Relaxed structures: Mg4CdHgSe6

In Mg4CdHgSe6, every Se atom was replaced by S or Te. Each began in the structure of Mg4CdHgSe6, and the atoms and the lattice relaxed within its symmetry.

Mg4CdHgSe6 (P1), relaxed in B3LYP (VASP):
12
Lattice="3.7246 -6.4521 0.0017 3.724 6.4517 0.0015 -2.4941 0 7.0322" pbc="T T T"
Hg 3.74 -1.106 0.004
Se 2.454 1.16 0.83
Se 2.442 -3.33 0.921
Se 6.309 -1.073 0.926
Mg 2.496 -3.25 3.522
Cd 2.493 1.108 3.525
Mg 2.47 5.385 3.522
Se 1.216 -1.138 4.311
Se 5.037 1.073 4.433
Se 1.204 3.308 4.43
Mg 1.234 -5.385 7.028
Mg 1.247 3.247 7.028

Mg4CdHgS6 (P1), relaxed in PBEsol (VASP):
12
Lattice="3.4977 -6.0553 -0.0022 3.4971 6.0549 -0.0028 -2.3496 -0.0002 6.6086" pbc="T T T"
Hg 3.511 -1.043 -0.001
S 2.311 1.07 0.783
S 2.3 -3.117 0.861
S 5.911 -1.012 0.859
Mg 2.34 -3.041 3.307
Cd 2.335 1.041 3.306
Mg 2.315 5.058 3.304
S 1.141 -1.053 4.059
S 4.715 1.013 4.154
S 1.133 3.098 4.157
Mg 1.151 -5.058 6.599
Mg 1.164 3.04 6.601

Mg4CdHgS6 (P1), relaxed in r2SCAN (VASP):
12
Lattice="3.5093 -6.0797 0.0018 3.5089 6.0795 0.0013 -2.3498 -0.0002 6.6234" pbc="T T T"
Hg 3.523 -1.046 0.012
S 2.313 1.095 0.777
S 2.299 -3.143 0.868
S 5.947 -1.011 0.873
Mg 2.351 -3.061 3.317
Cd 2.347 1.044 3.322
Mg 2.329 5.076 3.317
S 1.144 -1.076 4.062
S 4.748 1.012 4.175
S 1.133 3.123 4.171
Mg 1.164 -5.076 6.617
Mg 1.175 3.061 6.617

Mg4CdHgS6 (P1), relaxed in B3LYP (VASP):
12
Lattice="3.5472 -6.1465 0.0028 3.5466 6.1461 0.0024 -2.3733 -0.0001 6.6952" pbc="T T T"
Hg 3.561 -1.058 0.012
S 2.332 1.12 0.781
S 2.316 -3.189 0.881
S 6.022 -1.02 0.889
Mg 2.376 -3.1 3.353
Cd 2.374 1.058 3.359
Mg 2.357 5.13 3.354
S 1.155 -1.098 4.096
S 4.809 1.02 4.226
S 1.141 3.166 4.22
Mg 1.179 -5.13 6.691
Mg 1.188 3.098 6.69

Mg4CdHgTe6 (P1), relaxed in PBEsol (VASP):
12
Lattice="3.9556 -6.8491 -0.0005 3.9556 6.8491 -0.0008 -2.6534 -0.0002 7.4667" pbc="T T T"
Mg 3.974 3.425 -0.001
Te 6.63 -1.147 0.949
Te 2.633 1.162 0.922
Te 2.636 -3.455 0.952
Mg 2.649 -3.426 3.738
Cd 2.643 1.151 3.735
Mg 2.623 5.713 3.735
Te 1.308 -1.155 4.638
Te 5.295 1.148 4.678
Te 1.312 3.447 4.681
Mg 1.304 -5.714 7.463
Hg 1.315 -1.149 7.461

Mg4CdHgTe6 (P1), relaxed in r2SCAN (VASP):
12
Lattice="3.9761 -6.8856 0.0003 3.9764 6.8857 0.0002 -2.6656 -0.0001 7.5046" pbc="T T T"
Te 2.642 1.184 0.915
Te 2.641 -3.489 0.962
Te 6.679 -1.15 0.962
Mg 2.663 -3.451 3.758
Cd 2.658 1.16 3.756
Mg 2.637 5.744 3.756
Te 1.311 -1.176 4.65
Te 5.337 1.151 4.709
Te 1.311 3.48 4.71
Mg 1.312 -5.744 7.501
Hg 1.325 -1.159 7.501
Mg 1.329 3.45 7.503

Mg4CdHgTe6 (P1), relaxed in B3LYP (VASP):
12
Lattice="4.0275 -6.9764 0.0012 4.0276 6.9764 0.0008 -2.6986 -0.0002 7.6042" pbc="T T T"
Hg 4.042 -1.179 0.001
Te 2.67 1.215 0.92
Te 2.665 -3.553 0.98
Te 6.781 -1.163 0.982
Mg 2.697 -3.502 3.808
Cd 2.693 1.181 3.808
Mg 2.674 5.819 3.806
Te 1.325 -1.203 4.7
Te 5.417 1.163 4.777
Te 1.321 3.54 4.778
Mg 1.332 -5.82 7.6
Mg 1.347 3.5 7.603

Mg4CdHgS6 (P1), held on the lattice of Mg4CdHgSe6, relaxed in HSE06 (VASP):
12
Lattice="3.6819 -6.3769 0.0002 3.6812 6.3765 -0.0002 -2.4684 -0.0001 6.9515" pbc="T T T"
Hg 3.697 -1.089 0.001
S 2.433 1.131 0.826
S 2.423 -3.269 0.901
S 6.217 -1.06 0.904
Mg 2.461 -3.206 3.482
Cd 2.462 1.087 3.479
Mg 2.447 5.318 3.482
S 1.203 -1.118 4.281
S 4.968 1.06 4.373
S 1.195 3.255 4.371
Mg 1.222 -5.318 6.948
Mg 1.224 3.205 6.948

Mg4CdHgS6 (P1), held on the lattice of Mg4CdHgSe6, relaxed in PBEsol (VASP):
12
Lattice="3.669 -6.3511 -0.0025 3.6683 6.3508 -0.0031 -2.4651 -0.0002 6.9316" pbc="T T T"
Hg 3.683 -1.08 -0.002
S 2.426 1.116 0.835
S 2.419 -3.247 0.894
S 6.188 -1.059 0.893
Mg 2.452 -3.189 3.468
Cd 2.45 1.08 3.467
Mg 2.433 5.297 3.467
S 1.202 -1.097 4.272
S 4.935 1.058 4.35
S 1.195 3.229 4.353
Mg 1.209 -5.298 6.924
Mg 1.217 3.186 6.924

Mg4CdHgS6 (P1), held on the lattice of Mg4CdHgSe6, relaxed in r2SCAN (VASP):
12
Lattice="3.6793 -6.3722 0.0008 3.6788 6.3719 0 -2.466 -0.0003 6.9454" pbc="T T T"
Hg 3.695 -1.087 0.003
S 2.425 1.142 0.826
S 2.415 -3.278 0.904
S 6.226 -1.059 0.908
Mg 2.461 -3.207 3.479
Cd 2.461 1.087 3.477
Mg 2.444 5.314 3.479
S 1.202 -1.119 4.266
S 4.967 1.058 4.371
S 1.193 3.256 4.369
Mg 1.22 -5.314 6.941
Mg 1.226 3.204 6.941

Mg4CdHgS6 (P1), held on the lattice of Mg4CdHgSe6, relaxed in B3LYP (VASP):
12
Lattice="3.7249 -6.4526 0.0018 3.7242 6.4522 0.0013 -2.4943 -0.0001 7.0325" pbc="T T T"
Hg 3.742 -1.107 0.001
S 2.448 1.171 0.831
S 2.437 -3.334 0.92
S 6.316 -1.071 0.926
Mg 2.49 -3.252 3.524
Cd 2.493 1.107 3.52
Mg 2.478 5.381 3.525
S 1.214 -1.144 4.309
S 5.04 1.07 4.433
S 1.202 3.309 4.429
Mg 1.24 -5.38 7.032
Mg 1.24 3.247 7.031
